Relaxed structures: YSi2

Superlattices of YSi2 and YGe2 were built with (0001) interfaces. Each has n planes of Si and then n of Ge, and n was varied. Each stands free: its atoms and lattice relaxed, so the two kinds of layer share one in-plane lattice. The two pure crystals are given unstrained, in the same structure.

YSi2 (P6/mmm), relaxed in r2SCAN (our DFT code):
{"group": "P6/mmm", "cell": {"a": 4.081, "c": 3.981}, "sites": [["Si", "2d", "1/3", "2/3", 0.5], ["Y", "1a", 0, 0, 0]]}

YSi2 (P6/mmm), relaxed in LDA (Quantum ESPRESSO):
{"group": "P6/mmm", "cell": {"a": 4.039, "c": 3.85}, "sites": [["Si", "2d", "1/3", "2/3", 0.5], ["Y", "1a", 0, 0, 0]]}

YSi2 (P6/mmm), relaxed in r2SCAN+D3(BJ)+SOC (our DFT code):
{"group": "P6/mmm", "cell": {"a": 4.059, "c": 3.948}, "sites": [["Si", "2d", "1/3", "2/3", 0.5], ["Y", "1a", 0, 0, 0]]}

YSi2 (P6/mmm), relaxed in HSE06 (our DFT code):
{"group": "P6/mmm", "cell": {"a": 4.078, "c": 3.964}, "sites": [["Si", "2d", "1/3", "2/3", 0.5], ["Y", "1a", 0, 0, 0]]}

YSi2 (P6/mmm), relaxed in HSE12s (our DFT code):
{"group": "P6/mmm", "cell": {"a": 4.071, "c": 3.973}, "sites": [["Si", "2d", "1/3", "2/3", 0.5], ["Y", "1a", 0, 0, 0]]}

YSiGe (P6/mmm), 1 + 1 superlattice, unstable to distortion according to a learned potential, relaxed in PBEsol (our DFT code):
{"group": "P6/mmm", "cell": {"a": 4.222, "c": 7.719}, "sites": [["Ge", "2c", "1/3", "2/3", 0], ["Si", "2d", "1/3", "2/3", 0.5], ["Y", "2e", 0, 0, 0.2597]]}

YSiGe (P6/mmm), 1 + 1 superlattice, unstable to distortion according to a learned potential, relaxed in LDA (Quantum ESPRESSO):
{"group": "P6/mmm", "cell": {"a": 4.182, "c": 7.651}, "sites": [["Ge", "2c", "1/3", "2/3", 0], ["Si", "2d", "1/3", "2/3", 0.5], ["Y", "2e", 0, 0, 0.259]]}

YSiGe (P6/mmm), 1 + 1 superlattice, unstable to distortion according to a learned potential, relaxed in r2SCAN+D3(BJ)+SOC (our DFT code):
{"group": "P6/mmm", "cell": {"a": 4.209, "c": 7.838}, "sites": [["Ge", "2c", "1/3", "2/3", 0], ["Si", "2d", "1/3", "2/3", 0.5], ["Y", "2e", 0, 0, 0.2603]]}

YSiGe (P6/mmm), 1 + 1 superlattice, unstable to distortion according to a learned potential, relaxed in HSE06 (our DFT code):
{"group": "P6/mmm", "cell": {"a": 4.241, "c": 7.856}, "sites": [["Ge", "2c", "1/3", "2/3", 0], ["Si", "2d", "1/3", "2/3", 0.5], ["Y", "2e", 0, 0, 0.261]]}

YSiGe (P6/mmm), 1 + 1 superlattice, unstable to distortion according to a learned potential, relaxed in HSE12s (our DFT code):
{"group": "P6/mmm", "cell": {"a": 4.234, "c": 7.872}, "sites": [["Ge", "2c", "1/3", "2/3", 0], ["Si", "2d", "1/3", "2/3", 0.5], ["Y", "2e", 0, 0, 0.2607]]}

YSiGe (P6/mmm), 2 + 2 superlattice, unstable to distortion according to a learned potential, relaxed in r2SCAN (our DFT code):
{"group": "P6/mmm", "cell": {"a": 4.255, "c": 15.609}, "sites": [["Ge", "4h", "1/3", "2/3", 0.1269], ["Si", "4h", "1/3", "2/3", 0.377], ["Y", "1a", 0, 0, 0], ["Y", "1b", 0, 0, 0.5], ["Y", "2e", 0, 0, 0.2562]]}

YSiGe (P6/mmm), 2 + 2 superlattice, unstable to distortion according to a learned potential, relaxed in PBEsol (our DFT code):
{"group": "P6/mmm", "cell": {"a": 4.238, "c": 15.292}, "sites": [["Ge", "4h", "1/3", "2/3", 0.1272], ["Si", "4h", "1/3", "2/3", 0.3774], ["Y", "1a", 0, 0, 0], ["Y", "1b", 0, 0, 0.5], ["Y", "2e", 0, 0, 0.2564]]}

YSiGe (P6/mmm), 2 + 2 superlattice, unstable to distortion according to a learned potential, relaxed in r2SCAN+D3(BJ)+SOC (our DFT code):
{"group": "P6/mmm", "cell": {"a": 4.23, "c": 15.492}, "sites": [["Ge", "4h", "1/3", "2/3", 0.127], ["Si", "4h", "1/3", "2/3", 0.3771], ["Y", "1a", 0, 0, 0], ["Y", "1b", 0, 0, 0.5], ["Y", "2e", 0, 0, 0.2562]]}

YSiGe (P6/mmm), 2 + 2 superlattice, unstable to distortion according to a learned potential, relaxed in HSE06 (our DFT code):
{"group": "P6/mmm", "cell": {"a": 4.264, "c": 15.526}, "sites": [["Ge", "4h", "1/3", "2/3", 0.1271], ["Si", "4h", "1/3", "2/3", 0.3773], ["Y", "1a", 0, 0, 0], ["Y", "1b", 0, 0, 0.5], ["Y", "2e", 0, 0, 0.2564]]}

YSiGe (P6/mmm), 2 + 2 superlattice, unstable to distortion according to a learned potential, relaxed in HSE12s (our DFT code):
{"group": "P6/mmm", "cell": {"a": 4.258, "c": 15.545}, "sites": [["Ge", "4h", "1/3", "2/3", 0.1271], ["Si", "4h", "1/3", "2/3", 0.3773], ["Y", "1a", 0, 0, 0], ["Y", "1b", 0, 0, 0.5], ["Y", "2e", 0, 0, 0.2564]]}

YSiGe (P6/mmm), 3 + 3 superlattice, unstable to distortion according to a learned potential, relaxed in r2SCAN (our DFT code):
{"group": "P6/mmm", "cell": {"a": 4.237, "c": 23.666}, "sites": [["Ge", "2c", "1/3", "2/3", 0], ["Ge", "4h", "1/3", "2/3", 0.1693], ["Si", "2d", "1/3", "2/3", 0.5], ["Si", "4h", "1/3", "2/3", 0.336], ["Y", "2e", 0, 0, 0.0844], ["Y", "2e", 0, 0, 0.2557], ["Y", "2e", 0, 0, 0.4177]]}

YSiGe (P6/mmm), 3 + 3 superlattice, unstable to distortion according to a learned potential, relaxed in PBEsol (our DFT code):
{"group": "P6/mmm", "cell": {"a": 4.236, "c": 22.988}, "sites": [["Ge", "2c", "1/3", "2/3", 0], ["Ge", "4h", "1/3", "2/3", 0.1696], ["Si", "2d", "1/3", "2/3", 0.5], ["Si", "4h", "1/3", "2/3", 0.3363], ["Y", "2e", 0, 0, 0.0845], ["Y", "2e", 0, 0, 0.2558], ["Y", "2e", 0, 0, 0.4181]]}

YSiGe (P6/mmm), 3 + 3 superlattice, unstable to distortion according to a learned potential, relaxed in r2SCAN+D3(BJ)+SOC (our DFT code):
{"group": "P6/mmm", "cell": {"a": 4.213, "c": 23.471}, "sites": [["Ge", "2c", "1/3", "2/3", 0], ["Ge", "4h", "1/3", "2/3", 0.1693], ["Si", "2d", "1/3", "2/3", 0.5], ["Si", "4h", "1/3", "2/3", 0.3361], ["Y", "2e", 0, 0, 0.0844], ["Y", "2e", 0, 0, 0.2557], ["Y", "2e", 0, 0, 0.4178]]}

YSiGe (P6/mmm), 3 + 3 superlattice, unstable to distortion according to a learned potential, relaxed in HSE06 (our DFT code):
{"group": "P6/mmm", "cell": {"a": 4.255, "c": 23.435}, "sites": [["Ge", "2c", "1/3", "2/3", 0], ["Ge", "4h", "1/3", "2/3", 0.1697], ["Si", "2d", "1/3", "2/3", 0.5], ["Si", "4h", "1/3", "2/3", 0.3365], ["Y", "2e", 0, 0, 0.0846], ["Y", "2e", 0, 0, 0.2562], ["Y", "2e", 0, 0, 0.4179]]}

YSiGe (P6/mmm), 3 + 3 superlattice, unstable to distortion according to a learned potential, relaxed in HSE12s (our DFT code):
{"group": "P6/mmm", "cell": {"a": 4.238, "c": 23.581}, "sites": [["Ge", "2c", "1/3", "2/3", 0], ["Ge", "4h", "1/3", "2/3", 0.1697], ["Si", "2d", "1/3", "2/3", 0.5], ["Si", "4h", "1/3", "2/3", 0.3364], ["Y", "2e", 0, 0, 0.0846], ["Y", "2e", 0, 0, 0.2561], ["Y", "2e", 0, 0, 0.4178]]}

YSiGe (P6/mmm), 4 + 4 superlattice, unstable to distortion according to a learned potential, relaxed in r2SCAN (our DFT code):
{"group": "P6/mmm", "cell": {"a": 4.258, "c": 31.202}, "sites": [["Ge", "4h", "1/3", "2/3", 0.0636], ["Ge", "4h", "1/3", "2/3", 0.1907], ["Si", "4h", "1/3", "2/3", 0.3157], ["Si", "4h", "1/3", "2/3", 0.4386], ["Y", "1a", 0, 0, 0], ["Y", "1b", 0, 0, 0.5], ["Y", "2e", 0, 0, 0.1271], ["Y", "2e", 0, 0, 0.2554], ["Y", "2e", 0, 0, 0.377]]}

YSiGe (P6/mmm), 4 + 4 superlattice, unstable to distortion according to a learned potential, relaxed in PBEsol (our DFT code):
{"group": "P6/mmm", "cell": {"a": 4.24, "c": 30.581}, "sites": [["Ge", "4h", "1/3", "2/3", 0.0637], ["Ge", "4h", "1/3", "2/3", 0.1909], ["Si", "4h", "1/3", "2/3", 0.316], ["Si", "4h", "1/3", "2/3", 0.4387], ["Y", "1a", 0, 0, 0], ["Y", "1b", 0, 0, 0.5], ["Y", "2e", 0, 0, 0.1273], ["Y", "2e", 0, 0, 0.2556], ["Y", "2e", 0, 0, 0.3772]]}

YSiGe (P6/mmm), 4 + 4 superlattice, unstable to distortion according to a learned potential, relaxed in r2SCAN+D3(BJ)+SOC (our DFT code):
{"group": "P6/mmm", "cell": {"a": 4.232, "c": 30.981}, "sites": [["Ge", "4h", "1/3", "2/3", 0.0636], ["Ge", "4h", "1/3", "2/3", 0.1907], ["Si", "4h", "1/3", "2/3", 0.3157], ["Si", "4h", "1/3", "2/3", 0.4386], ["Y", "1a", 0, 0, 0], ["Y", "1b", 0, 0, 0.5], ["Y", "2e", 0, 0, 0.1271], ["Y", "2e", 0, 0, 0.2554], ["Y", "2e", 0, 0, 0.377]]}

YSiGe (P6/mmm), 4 + 4 superlattice, unstable to distortion according to a learned potential, relaxed in HSE06 (our DFT code):
{"group": "P6/mmm", "cell": {"a": 4.265, "c": 31.038}, "sites": [["Ge", "4h", "1/3", "2/3", 0.0637], ["Ge", "4h", "1/3", "2/3", 0.191], ["Si", "4h", "1/3", "2/3", 0.3161], ["Si", "4h", "1/3", "2/3", 0.4387], ["Y", "1a", 0, 0, 0], ["Y", "1b", 0, 0, 0.5], ["Y", "2e", 0, 0, 0.1274], ["Y", "2e", 0, 0, 0.2558], ["Y", "2e", 0, 0, 0.3772]]}

YSiGe (P6/mmm), 4 + 4 superlattice, unstable to distortion according to a learned potential, relaxed in HSE12s (our DFT code):
{"group": "P6/mmm", "cell": {"a": 4.261, "c": 31.078}, "sites": [["Ge", "4h", "1/3", "2/3", 0.0637], ["Ge", "4h", "1/3", "2/3", 0.191], ["Si", "4h", "1/3", "2/3", 0.3161], ["Si", "4h", "1/3", "2/3", 0.4387], ["Y", "1a", 0, 0, 0], ["Y", "1b", 0, 0, 0.5], ["Y", "2e", 0, 0, 0.1274], ["Y", "2e", 0, 0, 0.2558], ["Y", "2e", 0, 0, 0.3772]]}

YGe2 (P6/mmm), unstable to distortion according to a learned potential, relaxed in r2SCAN (our DFT code):
{"group": "P6/mmm", "cell": {"a": 4.365, "c": 3.915}, "sites": [["Ge", "2d", "1/3", "2/3", 0.5], ["Y", "1a", 0, 0, 0]]}

YGe2 (P6/mmm), unstable to distortion according to a learned potential, relaxed in r2SCAN+D3(BJ)+SOC (our DFT code):
{"group": "P6/mmm", "cell": {"a": 4.343, "c": 3.884}, "sites": [["Ge", "2d", "1/3", "2/3", 0.5], ["Y", "1a", 0, 0, 0]]}

YGe2 (P6/mmm), unstable to distortion according to a learned potential, relaxed in HSE06 (our DFT code):
{"group": "P6/mmm", "cell": {"a": 4.372, "c": 3.903}, "sites": [["Ge", "2d", "1/3", "2/3", 0.5], ["Y", "1a", 0, 0, 0]]}

YGe2 (P6/mmm), unstable to distortion according to a learned potential, relaxed in HSE12s (our DFT code):
{"group": "P6/mmm", "cell": {"a": 4.368, "c": 3.909}, "sites": [["Ge", "2d", "1/3", "2/3", 0.5], ["Y", "1a", 0, 0, 0]]}
